Crystal record: CuCoV2O7 (C2)

The starting structure is that of CuZnV2O7 (C2), with Zn replaced by Co.

VASP relaxed the atoms and the lattice in PBE+U, with PBE PAW potentials (O, V_pv, Co, Cu), a 520 eV cutoff, Gaussian smearing of 0.05 eV, U = 3.25 eV on V d, U = 3.32 eV on Co d and 4×4×3 k-points along the computed cell's own vectors. r2SCAN was run once at that geometry, with no U, from the same starting spins. The spins are collinear and spin–orbit coupling is left out, so no moment has an orbital part. An atom's moment is the part within a sphere round it, so the atoms' moments needn't add up to the cell's. In a test, such moments on V to Ni lay typically 0.2 to 0.4 μB from measured ordered moments. In a test, a search of spin orders like the one below ended with antiparallel spins for three in four known antiferromagnets, and with parallel ones for seven in eight ferromagnets.

Computing times, on virtual CPUs of a shared Intel Xeon server
Method | k-points | Work | Runs | Total CPU time
PBE+U (VASP) | 4×4×3 | 1 cell of 22 atoms, relaxed | 16 | 33 h
r2SCAN (VASP) | 4×4×3 | 1 cell of 22 atoms, fixed geometry | 1 | 2.4 h
A total includes any relaxation, mostly from another method's geometry, and further runs for band edges, spin states, other properties or references, whose cells and meshes can differ.

The PBE+U formation energy is against the pure elements, each relaxed by the same method but with no U on V or Co. It includes the fitted corrections of Wang et al. (2021) that the Materials Project uses: −0.687 eV for each O, −1.700 eV for each V and −1.638 eV for each Co. In a test on known compounds, such values lay typically 0.05 eV per atom from measured enthalpies, and over 0.18 in one case of ten. It doesn't show whether the crystal is stable against other compounds.

The crystal is monoclinic (C2). Its 22-atom cell in JSON:
{"lattice_angstrom": [[3.8794, -4.0934, 0.0234], [3.8794, 4.0934, 0.0234], [-3.541, 0.0, 9.6387]], "species": ["O", "O", "O", "O", "O", "O", "O", "O", "O", "O", "O", "O", "O", "O", "V", "V", "V", "V", "Co", "Co", "Cu", "Cu"], "fractional": [[0.7772, 0.9908, 0.6474], [0.0092, 0.2228, 0.3526], [0.2071, 0.03, 0.8497], [0.97, 0.7929, 0.1503], [0.5017, 0.018, 0.372], [0.982, 0.4983, 0.628], [0.4787, 0.952, 0.1109], [0.048, 0.5213, 0.8891], [0.356, 0.644, 0.5], [0.6744, 0.3256, 0.0], [0.3133, 0.1456, 0.6105], [0.8544, 0.6867, 0.3895], [0.6549, 0.8204, 0.8737], [0.1796, 0.3451, 0.1263], [0.4931, 0.957, 0.5347], [0.043, 0.5069, 0.4653], [0.501, 0.0275, 0.9582], [0.9725, 0.499, 0.0418], [0.9091, 0.7746, 0.7687], [0.2254, 0.0909, 0.2313], [0.1252, 0.2758, 0.7389], [0.7242, 0.8748, 0.2611]]}

Spin moments in μB, in the same order of atoms:
PBE+U: 0.01 −0.01 0.08 −0.08 −0.11 0.11 −0.06 0.06 0.00 0.00 0.04 −0.04 0.01 −0.01 0.04 −0.04 0.05 −0.05 2.69 −2.69 0.57 −0.57
r2SCAN: 0.02 −0.02 0.09 −0.09 −0.12 0.12 −0.06 0.06 0.00 0.00 0.03 −0.03 0.03 −0.03 0.03 −0.03 0.04 −0.04 2.65 −2.65 0.64 −0.64

Net spin moment of the 22-atom cell: PBE+U gives 0.00 μB, r2SCAN gives 0.00 μB
Formation energy: PBE+U gives −1.910 eV/atom
Volume: PBE+U gives 13.95 Å³ per atom

In PBE+U the state given has antiparallel spins that cancel, and a gap at the computed k-points. Its spins started with sizes of 4 μB on Co and 1 μB on Cu. The crystal was first relaxed from a start with parallel spins, and two other patterns of signs were then tried at that geometry. The lower lay 36 meV per atom of Co or Cu below the first state, so it was relaxed in its turn and is the one given. The first had parallel spins, with a net moment of 8.00 μB for this cell. An order that wasn't tried may lie lower. The relaxation kept the symmetry of the atoms and their starting spins. Any distortions of under 0.02 Å were then averaged out.